Relaxed structures: Cr3CP

In Cr3CP, the spins of the Cr atoms were started parallel, alternating in sign from one plane of Cr to the next, or absent. The atoms, the lattice and the sizes of the moments relaxed in each state.

Cr3CP (Cmcm), spins ferromagnetic, relaxed in PBEsol (Quantum ESPRESSO):
{"group": "Cmcm", "cell": {"a": 2.86, "b": 9.82, "c": 7.245}, "sites": [["C", "4a", 0, 0, 0], ["Cr", "4c", 0, 0.0515, 0.75], ["Cr", "8f", 0, 0.3705, 0.5552], ["P", "4c", 0, 0.2618, 0.25]]}

Cr3CP (Cmcm), spins ferromagnetic, relaxed in r2SCAN (VASP) (doubtful):
{"group": "Cmcm", "cell": {"a": 3.099, "b": 9.723, "c": 7.278}, "sites": [["C", "4a", 0, 0, 0], ["Cr", "4c", 0, 0.0613, 0.75], ["Cr", "8f", 0, 0.3677, 0.5524], ["P", "4c", 0, 0.2563, 0.25]]}

Cr3CP (Cmcm), spins alternating (100) planes, relaxed in PBEsol (Quantum ESPRESSO):
{"group": "Cmcm", "cell": {"a": 2.857, "b": 9.824, "c": 7.25}, "sites": [["C", "4a", 0, 0, 0], ["Cr", "4c", 0, 0.051, 0.75], ["Cr", "8f", 0, 0.3705, 0.555], ["P", "4c", 0, 0.2621, 0.25]]}

Cr3CP (started in Cmcm), spins alternating (100) planes, relaxed in r2SCAN (VASP):
{"group": "Pmma", "cell": {"a": 7.429, "b": 3.077, "c": 10.039}, "sites": [["C", "2a", 0, 0, 0], ["C", "2d", 0, 0.5, 0.5], ["Cr", "2e", 0.25, 0, 0.058], ["Cr", "2f", 0.25, 0.5, 0.558], ["Cr", "4i", 0.0529, 0, 0.369], ["Cr", "4j", 0.0528, 0.5, 0.8689], ["P", "2e", 0.25, 0, 0.7415], ["P", "2f", 0.25, 0.5, 0.2415]]}

Cr3CP (Cmcm), no spin, relaxed in PBEsol (Quantum ESPRESSO):
{"group": "Cmcm", "cell": {"a": 2.85, "b": 9.835, "c": 7.255}, "sites": [["C", "4a", 0, 0, 0], ["Cr", "4c", 0, 0.0508, 0.75], ["Cr", "8f", 0, 0.3706, 0.555], ["P", "4c", 0, 0.2624, 0.25]]}

Cr3CP (Cmcm), no spin, relaxed in r2SCAN (VASP):
{"group": "Cmcm", "cell": {"a": 2.892, "b": 9.855, "c": 7.286}, "sites": [["C", "4a", 0, 0, 0], ["Cr", "4c", 0, 0.0538, 0.75], ["Cr", "8f", 0, 0.3711, 0.5576], ["P", "4c", 0, 0.262, 0.25]]}
